Relaxed structures: GaAl3As2Sb2

In GaAl3As2Sb2, one As atom in 8 (next to 4 Al) was replaced by Si, Ge or Sn. All runs used one cell of 32 atoms, in which the atoms and the lattice relaxed.

GaAl3As2Sb2 (R3m), relaxed in r2SCAN (VASP):
{"group": "R3m", "cell": {"a": 4.196, "c": 41.122}, "sites": [["Al", "3a", 0, 0, 0.0027], ["Al", "3a", 0, 0, 0.2472], ["Al", "3a", 0, 0, 0.7473], ["As", "3a", 0, 0, 0.1875], ["As", "3a", 0, 0, 0.6874], ["Ga", "3a", 0, 0, 0.5023], ["Sb", "3a", 0, 0, 0.4378], ["Sb", "3a", 0, 0, 0.9378]]}

GaAl3As2Sb2 (R3m), relaxed in SCAN+rVV10 (VASP):
{"group": "R3m", "cell": {"a": 4.184, "c": 40.99}, "sites": [["Al", "3a", 0, 0, 0.0028], ["Al", "3a", 0, 0, 0.2471], ["Al", "3a", 0, 0, 0.7473], ["As", "3a", 0, 0, 0.1874], ["As", "3a", 0, 0, 0.6873], ["Ga", "3a", 0, 0, 0.5023], ["Sb", "3a", 0, 0, 0.4379], ["Sb", "3a", 0, 0, 0.9379]]}

Si substituting for As (next to 4 Al) in GaAl3As2Sb2 (R3m), 1 in 8, relaxed in r2SCAN (VASP):
{"group": "R3m", "cell": {"a": 8.35, "c": 41.456}, "sites": [["Al", "3a", 0, 0, 0.2537], ["Al", "3a", 0, 0, 0.4966], ["Al", "3a", 0, 0, 0.7549], ["Al", "9b", 0.0077, 0.5038, 0.4962], ["Al", "9b", 0.1674, 0.3347, 0.087], ["Al", "9b", 0.1674, 0.3348, 0.5865], ["As", "3a", 0, 0, 0.3126], ["As", "9b", 0.0001, 0.5, 0.3124], ["As", "9b", 0.0015, 0.5007, 0.8129], ["Ga", "3a", 0, 0, 0.9979], ["Ga", "9b", 0.0007, 0.5004, 0.9978], ["Sb", "3a", 0, 0, 0.0621], ["Sb", "3a", 0, 0, 0.5616], ["Sb", "9b", 0.1675, 0.335, 0.395], ["Sb", "9b", 0.1676, 0.3353, 0.8947], ["Si", "3a", 0, 0, 0.813]]}

Si substituting for As (next to 4 Al) in GaAl3As2Sb2 (R3m), 1 in 8, relaxed in PBEsol (GPAW):
{"group": "R3m", "cell": {"a": 8.335, "c": 41.348}, "sites": [["Al", "3a", 0, 0, 0.2536], ["Al", "3a", 0, 0, 0.4967], ["Al", "3a", 0, 0, 0.7549], ["Al", "9b", 0.0077, 0.5038, 0.4962], ["Al", "9b", 0.1675, 0.335, 0.5863], ["Al", "9b", 0.1675, 0.335, 0.087], ["As", "3a", 0, 0, 0.3126], ["As", "9b", 0.0017, 0.5008, 0.8131], ["As", "9b", 0.1667, 0.3334, 0.6458], ["Ga", "3a", 0, 0, 0.9981], ["Ga", "9b", 0.0005, 0.5003, 0.9979], ["Sb", "3a", 0, 0, 0.0622], ["Sb", "3a", 0, 0, 0.5616], ["Sb", "9b", 0.1676, 0.3352, 0.3949], ["Sb", "9b", 0.1677, 0.3355, 0.8945], ["Si", "3a", 0, 0, 0.8131]]}

Ge substituting for As (next to 4 Al) in GaAl3As2Sb2 (R3m), 1 in 8, relaxed in r2SCAN (VASP):
{"group": "R3m", "cell": {"a": 8.358, "c": 41.454}, "sites": [["Al", "3a", 0, 0, 0.2538], ["Al", "3a", 0, 0, 0.4967], ["Al", "3a", 0, 0, 0.7544], ["Al", "9b", 0.0058, 0.5029, 0.4964], ["Al", "9b", 0.1673, 0.3345, 0.087], ["Al", "9b", 0.1673, 0.3347, 0.5864], ["As", "3a", 0, 0, 0.3126], ["As", "9b", 0.0001, 0.5, 0.3124], ["As", "9b", 0.0014, 0.5007, 0.8129], ["Ga", "3a", 0, 0, 0.9979], ["Ga", "9b", 0.0008, 0.5004, 0.9978], ["Ge", "3a", 0, 0, 0.813], ["Sb", "3a", 0, 0, 0.0621], ["Sb", "3a", 0, 0, 0.5617], ["Sb", "9b", 0.1673, 0.3346, 0.3949], ["Sb", "9b", 0.1678, 0.3355, 0.8948]]}

Ge substituting for As (next to 4 Al) in GaAl3As2Sb2 (R3m), 1 in 8, relaxed in PBEsol (GPAW):
{"group": "R3m", "cell": {"a": 8.345, "c": 41.345}, "sites": [["Al", "3a", 0, 0, 0.2543], ["Al", "3a", 0, 0, 0.7536], ["Al", "3a", 0, 0, 0.9968], ["Al", "9b", 0.0053, 0.5026, 0.9965], ["Al", "9b", 0.1674, 0.3347, 0.5869], ["Al", "9b", 0.1674, 0.3349, 0.0862], ["As", "3a", 0, 0, 0.8127], ["As", "9b", 0.0015, 0.5007, 0.3131], ["As", "9b", "1/6", 0.3333, 0.1458], ["Ga", "3a", 0, 0, 0.498], ["Ga", "9b", 0.0007, 0.5004, 0.4978], ["Ge", "3a", 0, 0, 0.3132], ["Sb", "3a", 0, 0, 0.0617], ["Sb", "3a", 0, 0, 0.5621], ["Sb", "9b", 0.1673, 0.3346, 0.8949], ["Sb", "9b", 0.1678, 0.3357, 0.3947]]}

Ge substituting for As (next to 4 Al) in GaAl3As2Sb2 (R3m), 1 in 8, relaxed in SCAN+rVV10 (VASP):
{"group": "R3m", "cell": {"a": 8.332, "c": 41.325}, "sites": [["Al", "3a", 0, 0, 0.2537], ["Al", "3a", 0, 0, 0.4968], ["Al", "3a", 0, 0, 0.7544], ["Al", "9b", 0.006, 0.503, 0.4965], ["Al", "9b", 0.1673, 0.3346, 0.087], ["Al", "9b", 0.1674, 0.3347, 0.5865], ["As", "3a", 0, 0, 0.3125], ["As", "9b", 0, 0.5, 0.3125], ["As", "9b", 0.0015, 0.5007, 0.813], ["Ga", "3a", 0, 0, 0.9978], ["Ga", "9b", 0.0006, 0.5003, 0.9976], ["Ge", "3a", 0, 0, 0.8131], ["Sb", "3a", 0, 0, 0.062], ["Sb", "3a", 0, 0, 0.5618], ["Sb", "9b", 0.1673, 0.3346, 0.3948], ["Sb", "9b", 0.1677, 0.3353, 0.8948]]}

Sn substituting for As (next to 4 Al) in GaAl3As2Sb2 (R3m), 1 in 8, relaxed in r2SCAN (VASP):
{"group": "R3m", "cell": {"a": 8.425, "c": 41.498}, "sites": [["Al", "3a", 0, 0, 0.2498], ["Al", "3a", 0, 0, 0.7542], ["Al", "3a", 0, 0, 0.9976], ["Al", "9b", 0.0004, 0.5002, 0.2531], ["Al", "9b", 0.1669, 0.3338, 0.0863], ["Al", "9b", 0.1721, 0.3442, 0.3314], ["As", "3a", 0, 0, 0.8126], ["As", "9b", 0.0002, 0.5001, 0.8124], ["As", "9b", 0.1667, 0.3335, 0.6461], ["Ga", "3a", 0, 0, 0.4977], ["Ga", "9b", 0.0022, 0.5011, 0.4975], ["Sb", "3a", 0, 0, 0.0622], ["Sb", "3a", 0, 0, 0.5621], ["Sb", "9b", 0.0036, 0.5018, 0.5612], ["Sb", "9b", 0.1683, 0.3367, 0.3959], ["Sn", "3a", 0, 0, 0.3123]]}

Sn substituting for As (next to 4 Al) in GaAl3As2Sb2 (R3m), 1 in 8, relaxed in PBEsol (GPAW):
{"group": "R3m", "cell": {"a": 8.407, "c": 41.39}, "sites": [["Al", "3a", 0, 0, 0.2501], ["Al", "3a", 0, 0, 0.5023], ["Al", "3a", 0, 0, 0.7458], ["Al", "9b", 0.0006, 0.5003, 0.7471], ["Al", "9b", 0.0107, 0.5054, 0.5019], ["Al", "9b", 0.1668, 0.3337, 0.5803], ["As", "3a", 0, 0, 0.6872], ["As", "9b", 0.0004, 0.5002, 0.1872], ["As", "9b", 0.1668, 0.3335, 0.0208], ["Ga", "3a", 0, 0, 0.0023], ["Ga", "9b", 0.1675, 0.3351, 0.3359], ["Sb", "3a", 0, 0, 0.4378], ["Sb", "3a", 0, 0, 0.938], ["Sb", "9b", 0.0035, 0.5018, 0.4375], ["Sb", "9b", 0.1684, 0.3369, 0.2722], ["Sn", "3a", 0, 0, 0.1876]]}

Sn substituting for As (next to 4 Al) in GaAl3As2Sb2 (R3m), 1 in 8, relaxed in SCAN+rVV10 (VASP):
{"group": "R3m", "cell": {"a": 8.396, "c": 41.343}, "sites": [["Al", "3a", 0, 0, 0.2538], ["Al", "3a", 0, 0, 0.4975], ["Al", "3a", 0, 0, 0.7495], ["Al", "9b", 0.0003, 0.5002, 0.7533], ["Al", "9b", 0.1669, 0.3338, 0.5865], ["Al", "9b", 0.1717, 0.3434, 0.8313], ["As", "3a", 0, 0, 0.3123], ["As", "9b", 0.0002, 0.5001, 0.3126], ["As", "9b", 0.1667, 0.3334, 0.1462], ["Ga", "3a", 0, 0, 0.9978], ["Ga", "9b", 0.0024, 0.5012, 0.9974], ["Sb", "3a", 0, 0, 0.0622], ["Sb", "3a", 0, 0, 0.5623], ["Sb", "9b", 0.0041, 0.5021, 0.061], ["Sb", "9b", 0.168, 0.336, 0.8958], ["Sn", "3a", 0, 0, 0.812]]}
